Relaxed structures: In8PAs7

In In8PAs7, one As atom in 21 (site 4 of 7) was replaced by S, Se or Sb. All runs used one cell of 48 atoms, in which the atoms and the lattice relaxed.

In8PAs7 (Cm), relaxed in r2SCAN:
{"group": "Cm", "cell": {"a": 7.448, "b": 4.301, "c": 28.2, "beta": 95.04}, "sites": [["As", "2a", 0.0006, 0, 0.0017], ["As", "2a", 0.1242, 0, 0.3727], ["As", "2a", 0.1253, 0.5, 0.8759], ["As", "2a", 0.25, 0, 0.7501], ["As", "2a", 0.3748, 0.5, 0.6243], ["As", "2a", 0.3758, 0, 0.1274], ["As", "2a", 0.4995, 0, 0.4985], ["In", "2a", 0.0308, 0.5, 0.5925], ["In", "2a", 0.0319, 0, 0.0957], ["In", "2a", 0.1556, 0, 0.4667], ["In", "2a", 0.1566, 0.5, 0.9699], ["In", "2a", 0.2803, 0.5, 0.3409], ["In", "2a", 0.2814, 0, 0.8441], ["In", "2a", 0.4061, 0.5, 0.7183], ["In", "2a", 0.4072, 0, 0.2216], ["P", "2a", 0.2499, 0.5, 0.2497]]}

In8PAs7 (Cm), relaxed in PBEsol:
{"group": "Cm", "cell": {"a": 7.422, "b": 4.286, "c": 28.129, "beta": 95.03}, "sites": [["As", "2a", 0.0006, 0, 0.0019], ["As", "2a", 0.1242, 0, 0.3726], ["As", "2a", 0.1254, 0.5, 0.876], ["As", "2a", 0.2501, 0, 0.7502], ["As", "2a", 0.3748, 0.5, 0.6243], ["As", "2a", 0.3759, 0, 0.1276], ["As", "2a", 0.4995, 0, 0.4984], ["In", "2a", 0.0308, 0.5, 0.5923], ["In", "2a", 0.0319, 0, 0.0959], ["In", "2a", 0.1555, 0, 0.4665], ["In", "2a", 0.1567, 0.5, 0.97], ["In", "2a", 0.2802, 0.5, 0.3406], ["In", "2a", 0.2814, 0, 0.8441], ["In", "2a", 0.4061, 0.5, 0.7182], ["In", "2a", 0.4072, 0, 0.2217], ["P", "2a", 0.2499, 0.5, 0.2496]]}

In8PAs7 (Cm), relaxed in r2SCAN+D3(BJ)-ATM:
{"group": "Cm", "cell": {"a": 7.419, "b": 4.284, "c": 28.093, "beta": 95.04}, "sites": [["As", "2a", 0.0005, 0.5, 0.5015], ["As", "2a", 0.1242, 0.5, 0.8725], ["As", "2a", 0.1252, 0, 0.3757], ["As", "2a", 0.25, 0.5, 0.2499], ["As", "2a", 0.3747, 0, 0.1241], ["As", "2a", 0.3758, 0.5, 0.6273], ["As", "2a", 0.4994, 0.5, 0.9983], ["In", "2a", 0.0928, 0.5, 0.7784], ["In", "2a", 0.0939, 0, 0.2817], ["In", "2a", 0.2186, 0.5, 0.1559], ["In", "2a", 0.2197, 0, 0.6591], ["In", "2a", 0.3434, 0, 0.0301], ["In", "2a", 0.3444, 0.5, 0.5333], ["In", "2a", 0.4681, 0.5, 0.9043], ["In", "2a", 0.4692, 0, 0.4075], ["P", "2a", 0.2501, 0, 0.7504]]}

S substituting for As (site 4 of 7) in In8PAs7 (Cm), 1 in 21, relaxed in r2SCAN:
48
Lattice="0.0049 7.4624 -0.0024 6.4701 3.7355 -0.0048 -2.1411 -1.2362 -28.0816" pbc="T T T"
In 2.175 1.256 -27.246
In 0.022 4.984 -27.246
In 4.333 4.989 -27.249
As 2.17 1.253 -24.591
As 0.02 4.982 -24.591
As 4.33 4.989 -24.594
In 0.012 0.007 -23.712
In 2.181 3.739 -23.713
In 4.334 7.482 -23.716
As 4.328 7.475 -21.051
As 0.013 0.007 -21.049
As 2.172 3.738 -21.048
In 0.015 2.496 -20.205
In 4.33 2.5 -20.196
In 2.174 6.228 -20.207
As 0.011 2.49 -17.554
As 2.167 6.227 -17.556
S 4.328 2.499 -17.516
In 2.159 1.247 -16.629
In 0.03 4.973 -16.63
In 4.326 5.002 -16.632
As 2.178 1.257 -14.002
As -0.012 4.987 -14.005
As 4.318 4.958 -14.007
In 0.017 0.01 -13.098
In 2.15 3.743 -13.102
In 4.321 7.453 -13.105
As 0.004 0.002 -10.466
As 2.156 3.735 -10.471
As 4.317 7.462 -10.473
In 0.004 2.489 -9.564
In 4.316 2.492 -9.574
In 2.163 6.222 -9.567
P 0.003 2.487 -7.009
P 4.314 2.491 -7.013
P 2.16 6.221 -7.011
In 2.16 1.247 -6.227
In 0.005 4.977 -6.228
In 4.317 4.978 -6.231
As 2.158 1.246 -3.579
As 0.004 4.976 -3.58
As 4.316 4.978 -3.582
In 0.003 0.002 -2.691
In 2.161 3.734 -2.696
In 4.319 7.466 -2.698
As 0.002 0.001 -0.041
As 2.159 3.732 -0.047
As 4.317 7.466 -0.049

S substituting for As (site 4 of 7) in In8PAs7 (Cm), 1 in 21, relaxed in PBEsol:
48
Lattice="0.0055 7.433 -0.0029 6.4454 3.7213 -0.0057 -2.1299 -1.2297 -27.9575" pbc="T T T"
In 2.169 1.252 -27.129
In 0.026 4.966 -27.129
In 4.319 4.972 -27.131
As 2.162 1.248 -24.484
As 0.024 4.963 -24.485
As 4.315 4.972 -24.488
In 0.011 0.007 -23.608
In 2.177 3.724 -23.609
In 4.319 7.456 -23.612
As 0.013 0.007 -20.956
As 2.167 3.723 -20.957
As 4.313 7.448 -20.96
In 0.016 2.487 -20.115
In 4.316 2.492 -20.096
In 2.167 6.204 -20.118
As 0.013 2.481 -17.477
As 2.161 6.204 -17.48
S 4.314 2.49 -17.437
In 2.158 1.246 -16.554
In 0.028 4.957 -16.556
In 4.312 4.979 -16.559
As 2.174 1.255 -13.936
As 4.304 4.938 -13.941
As -0.011 4.97 -13.939
In 0.022 0.013 -13.039
In 2.143 3.731 -13.043
In 4.308 7.423 -13.046
As 0.007 0.004 -10.416
As 2.149 3.722 -10.421
As 4.303 7.433 -10.424
In 0.006 2.48 -9.519
In 4.302 2.484 -9.532
In 2.157 6.198 -9.521
P 0.004 2.478 -6.974
P 4.299 2.482 -6.981
P 2.154 6.198 -6.977
In 2.154 1.243 -6.207
In 0.007 4.958 -6.208
In 4.303 4.96 -6.211
As 2.15 1.241 -3.568
As 0.004 4.957 -3.569
As 4.3 4.958 -3.572
In 0.004 0.002 -2.682
In 2.153 3.72 -2.69
In 4.304 7.437 -2.692
As 2.15 3.717 -0.051
As 4.3 7.436 -0.054
As 0.001 0.001 -0.042

S substituting for As (site 4 of 7) in In8PAs7 (Cm), 1 in 21, relaxed in r2SCAN+D3(BJ)-ATM:
48
Lattice="0.0044 7.4356 -0.0022 6.4461 3.7216 -0.0043 -2.1345 -1.2324 -27.959" pbc="T T T"
In 2.165 1.25 -27.127
In 0.021 4.966 -27.127
In 4.315 4.971 -27.129
As 2.16 1.247 -24.482
As 0.02 4.963 -24.482
As 4.313 4.971 -24.484
In 0.01 0.006 -23.608
In 2.172 3.724 -23.608
In 4.316 7.455 -23.611
As 0.011 0.006 -20.955
As 2.164 3.723 -20.954
As 4.311 7.448 -20.956
In 0.014 2.486 -20.118
In 4.313 2.49 -20.106
In 2.164 6.205 -20.12
As 0.01 2.481 -17.478
As 2.158 6.204 -17.48
S 4.311 2.489 -17.44
In 2.151 1.242 -16.558
In 0.028 4.955 -16.559
In 4.309 4.982 -16.561
As 2.17 1.253 -13.941
As 4.301 4.939 -13.945
As -0.014 4.969 -13.943
In 0.018 0.01 -13.043
In 2.141 3.729 -13.047
In 4.304 7.425 -13.049
As 0.004 0.002 -10.421
As 2.147 3.721 -10.425
As 4.301 7.435 -10.427
In 0.004 2.48 -9.522
In 4.3 2.482 -9.532
In 2.154 6.199 -9.524
P 0.002 2.478 -6.976
P 4.298 2.481 -6.981
P 2.152 6.198 -6.978
In 2.152 1.242 -6.202
In 0.004 4.959 -6.203
In 4.301 4.96 -6.205
As 2.15 1.241 -3.564
As 0.003 4.958 -3.564
As 4.3 4.96 -3.567
In 0.003 0.002 -2.68
In 2.152 3.721 -2.685
In 4.303 7.439 -2.687
As 0.002 0.001 -0.04
As 2.151 3.719 -0.046
As 4.301 7.439 -0.048

Se substituting for As (site 4 of 7) in In8PAs7 (Cm), 1 in 21, relaxed in r2SCAN:
48
Lattice="0.0037 7.4832 -0.0018 6.4862 3.7448 -0.0036 -2.1502 -1.2414 -28.0862" pbc="T T T"
In 2.177 1.257 -27.263
In 0.016 4.997 -27.263
In 4.339 4.999 -27.265
As 2.176 1.256 -24.607
As 0.012 4.997 -24.607
As 4.337 4.995 -24.609
In 0.015 0.009 -23.736
In 2.175 3.751 -23.737
In 4.34 7.491 -23.739
As 0.021 0.012 -21.069
As 2.163 3.753 -21.069
As 4.335 7.48 -21.071
In 4.337 2.504 -20.301
In 0.011 2.501 -20.223
In 2.175 6.243 -20.225
As 0.008 2.496 -17.561
As 2.17 6.242 -17.563
Se 4.335 2.503 -17.525
In 2.1 1.212 -16.595
In 0.086 4.95 -16.595
In 4.333 5.083 -16.597
As 2.177 1.257 -13.973
As -0.008 4.997 -13.974
As 4.328 4.978 -13.976
In 0.015 0.009 -13.083
In 2.156 3.751 -13.086
In 4.33 7.475 -13.088
As 0.002 0.001 -10.452
As 2.163 3.744 -10.455
As 4.327 7.485 -10.456
In 0.003 2.495 -9.556
In 4.326 2.498 -9.56
In 2.167 6.238 -9.558
P 0.002 2.494 -7
P 4.325 2.497 -7.001
P 2.165 6.238 -7.002
In 2.165 1.25 -6.229
In 0.004 4.99 -6.229
In 4.327 4.992 -6.231
As 2.163 1.249 -3.579
As 0.003 4.989 -3.579
As 4.326 4.991 -3.581
In 0.002 0.001 -2.699
In 2.165 3.744 -2.701
In 4.329 7.486 -2.703
As 2.164 3.743 -0.05
As 4.327 7.486 -0.052
As 0.001 0.001 -0.048

Se substituting for As (site 4 of 7) in In8PAs7 (Cm), 1 in 21, relaxed in PBEsol:
48
Lattice="0.0047 7.4518 -0.0025 6.4605 3.73 -0.005 -2.137 -1.2338 -27.968" pbc="T T T"
In 2.172 1.254 -27.152
In 0.022 4.978 -27.152
In 4.326 4.982 -27.155
As 2.17 1.253 -24.508
As 0.016 4.977 -24.508
As 4.323 4.977 -24.511
In 0.017 0.01 -23.638
In 2.171 3.737 -23.639
In 4.327 7.463 -23.642
As 0.023 0.014 -20.984
As 2.157 3.738 -20.985
As 4.321 7.451 -20.988
In 4.323 2.496 -20.205
In 0.014 2.492 -20.138
In 2.17 6.218 -20.14
As 0.011 2.487 -17.488
Se 4.321 2.495 -17.451
As 2.164 6.218 -17.491
In 2.099 1.212 -16.523
In 0.087 4.932 -16.524
In 4.32 5.061 -16.526
As 2.172 1.254 -13.909
As -0.006 4.979 -13.911
As 4.313 4.957 -13.913
In 0.019 0.011 -13.022
In 2.149 3.738 -13.025
In 4.317 7.443 -13.028
As 0.004 0.002 -10.401
As 2.156 3.729 -10.405
As 4.312 7.454 -10.407
In 0.006 2.486 -9.512
In 4.312 2.489 -9.518
In 2.161 6.214 -9.514
P 0.004 2.485 -6.967
P 4.309 2.488 -6.97
P 2.158 6.213 -6.969
In 2.158 1.246 -6.21
In 0.007 4.97 -6.21
In 4.312 4.973 -6.213
As 2.155 1.244 -3.569
As 0.004 4.969 -3.57
As 4.309 4.971 -3.572
In 0.003 0.002 -2.692
In 2.158 3.729 -2.696
In 4.313 7.456 -2.699
As 0.001 0.001 -0.052
As 2.155 3.727 -0.056
As 4.309 7.455 -0.058

Se substituting for As (site 4 of 7) in In8PAs7 (Cm), 1 in 21, relaxed in r2SCAN+D3(BJ)-ATM:
48
Lattice="0.0033 7.4562 -0.0016 6.4622 3.7309 -0.0033 -2.1433 -1.2374 -27.9618" pbc="T T T"
In 2.167 1.251 -27.143
In 0.015 4.978 -27.143
In 4.322 4.98 -27.144
As 2.167 1.251 -24.497
As 0.011 4.978 -24.497
As 4.32 4.977 -24.499
In 0.013 0.008 -23.632
In 2.166 3.736 -23.633
In 4.322 7.464 -23.634
As 0.02 0.011 -20.975
As 2.154 3.739 -20.975
As 4.318 7.453 -20.977
In 4.32 2.494 -20.209
In 0.01 2.491 -20.134
In 2.166 6.22 -20.136
As 0.007 2.487 -17.484
As 2.161 6.219 -17.485
Se 4.318 2.493 -17.448
In 2.092 1.208 -16.522
In 0.084 4.932 -16.522
In 4.317 5.063 -16.523
As 2.169 1.252 -13.91
As -0.009 4.979 -13.911
As 4.311 4.958 -13.913
In 0.015 0.009 -13.026
In 2.146 3.738 -13.028
In 4.313 7.446 -13.03
As 0.002 0.001 -10.404
As 2.154 3.73 -10.407
As 4.311 7.457 -10.408
In 0.003 2.486 -9.513
In 4.31 2.488 -9.518
In 2.158 6.216 -9.515
P 0.002 2.485 -6.966
P 4.309 2.488 -6.968
P 2.156 6.215 -6.968
In 2.156 1.245 -6.202
In 0.004 4.972 -6.203
In 4.311 4.973 -6.204
As 2.155 1.244 -3.563
As 0.003 4.971 -3.563
As 4.31 4.973 -3.565
In 0.002 0.001 -2.689
In 2.157 3.73 -2.69
In 4.312 7.459 -2.692
As 4.311 7.459 -0.051
As 0.001 0.001 -0.048
As 2.156 3.729 -0.049

Sb substituting for As (site 4 of 7) in In8PAs7 (Cm), 1 in 21, relaxed in r2SCAN:
48
Lattice="-0.0003 7.4718 -0.0003 6.4703 3.7356 -0.0006 -2.1548 -1.2441 -28.1756" pbc="T T T"
In 2.161 1.248 -27.354
In -0.001 4.984 -27.355
In 4.315 4.979 -27.355
As 2.168 1.252 -24.711
As -0.008 4.988 -24.712
As 4.315 4.971 -24.712
In 0.015 0.009 -23.827
In 2.145 3.745 -23.827
In 4.315 7.457 -23.828
As 0.02 0.011 -21.183
As 2.14 3.747 -21.183
As 4.315 7.451 -21.184
In 4.315 2.491 -20.379
In 0.001 2.491 -20.257
In 2.158 6.227 -20.257
As 0.001 2.491 -17.598
Sb 4.315 2.491 -17.591
As 2.158 6.227 -17.598
In 2.057 1.188 -16.634
In 0.102 4.924 -16.634
In 4.315 5.098 -16.635
As 2.145 1.238 -13.995
As 0.014 4.974 -13.995
As 4.314 4.996 -13.995
In -0.004 -0.003 -13.109
In 2.163 3.733 -13.109
In 4.314 7.478 -13.109
As -0.004 -0.003 -10.467
As 2.162 3.733 -10.467
As 4.314 7.478 -10.467
In 0 2.491 -9.586
In 4.314 2.491 -9.571
In 2.157 6.227 -9.587
P 0 2.49 -7.021
P 4.314 2.491 -7.01
P 2.157 6.227 -7.021
In 2.156 1.245 -6.234
In 0.002 4.98 -6.234
In 4.313 4.983 -6.234
As 2.157 1.246 -3.589
As 0.001 4.98 -3.589
As 4.313 4.983 -3.589
In 0 0 -2.71
In 2.157 3.736 -2.704
In 4.314 7.472 -2.704
As 0 0 -0.068
As 2.157 3.736 -0.06
As 4.313 7.472 -0.061

Sb substituting for As (site 4 of 7) in In8PAs7 (Cm), 1 in 21, relaxed in PBEsol:
48
Lattice="-0.0006 7.4447 -0.0005 6.4464 3.7218 -0.001 -2.1456 -1.2387 -28.1078" pbc="T T T"
In 2.155 1.244 -27.294
In 0 4.967 -27.295
In 4.301 4.962 -27.296
As 2.162 1.248 -24.658
As -0.008 4.971 -24.658
As 4.3 4.953 -24.659
In 0.017 0.01 -23.776
In 2.137 3.732 -23.776
In 4.3 7.43 -23.777
As 0.021 0.012 -21.137
As 2.132 3.735 -21.138
As 4.3 7.424 -21.138
In 4.3 2.483 -20.336
In 0.002 2.483 -20.211
In 2.151 6.205 -20.212
As 0.002 2.483 -17.559
Sb 4.3 2.482 -17.555
As 2.15 6.205 -17.56
In 2.05 1.184 -16.583
In 0.102 4.906 -16.583
In 4.299 5.079 -16.584
As 2.138 1.234 -13.957
As 0.013 4.957 -13.957
As 4.299 4.978 -13.958
In -0.004 -0.003 -13.066
In 2.155 3.72 -13.066
In 4.298 7.451 -13.067
As -0.004 -0.002 -10.437
As 2.155 3.72 -10.437
As 4.298 7.451 -10.437
In 0.001 2.482 -9.553
In 2.149 6.204 -9.554
In 4.299 2.482 -9.537
P 0.001 2.482 -7.001
P 4.299 2.482 -6.989
P 2.149 6.205 -7.001
In 2.148 1.24 -6.222
In 0.002 4.962 -6.222
In 4.297 4.966 -6.222
As 2.15 1.241 -3.585
As 0.001 4.962 -3.585
As 4.297 4.965 -3.585
In 0 0 -2.708
In 2.149 3.722 -2.702
In 4.298 7.445 -2.702
As 0 0 -0.074
As 2.149 3.722 -0.065
As 4.297 7.445 -0.066

Sb substituting for As (site 4 of 7) in In8PAs7 (Cm), 1 in 21, relaxed in r2SCAN+D3(BJ)-ATM:
48
Lattice="-0.0003 7.4428 -0.0003 6.4451 3.7211 -0.0006 -2.1463 -1.2392 -28.0692" pbc="T T T"
In 2.153 1.243 -27.251
In -0.001 4.965 -27.252
In 4.299 4.96 -27.253
As 2.16 1.247 -24.618
As -0.008 4.969 -24.619
As 4.299 4.951 -24.619
In 0.016 0.009 -23.737
In 2.136 3.731 -23.738
In 4.298 7.427 -23.738
As 0.02 0.012 -21.104
As 2.131 3.733 -21.104
As 4.298 7.422 -21.104
In 4.298 2.482 -20.303
In 0.001 2.482 -20.18
In 2.15 6.203 -20.181
As 0.001 2.482 -17.533
Sb 4.298 2.482 -17.525
As 2.149 6.203 -17.533
In 2.049 1.183 -16.57
In 0.102 4.904 -16.57
In 4.298 5.079 -16.571
As 2.137 1.234 -13.941
As 0.014 4.955 -13.941
As 4.298 4.977 -13.942
In -0.005 -0.003 -13.059
In 2.155 3.719 -13.059
In 4.297 7.449 -13.059
As -0.004 -0.003 -10.427
As 2.154 3.719 -10.427
As 4.297 7.449 -10.427
In 0 2.481 -9.549
In 4.297 2.481 -9.533
In 2.149 6.203 -9.55
P 0 2.481 -6.994
P 4.298 2.481 -6.982
P 2.148 6.203 -6.994
In 2.148 1.24 -6.211
In 0.002 4.96 -6.211
In 4.296 4.964 -6.212
As 2.149 1.241 -3.576
As 0.001 4.96 -3.576
As 4.296 4.963 -3.576
In 0 0 -2.7
In 2.149 3.721 -2.694
In 4.297 7.443 -2.694
As 0 0 -0.069
As 2.149 3.721 -0.06
As 4.297 7.443 -0.061
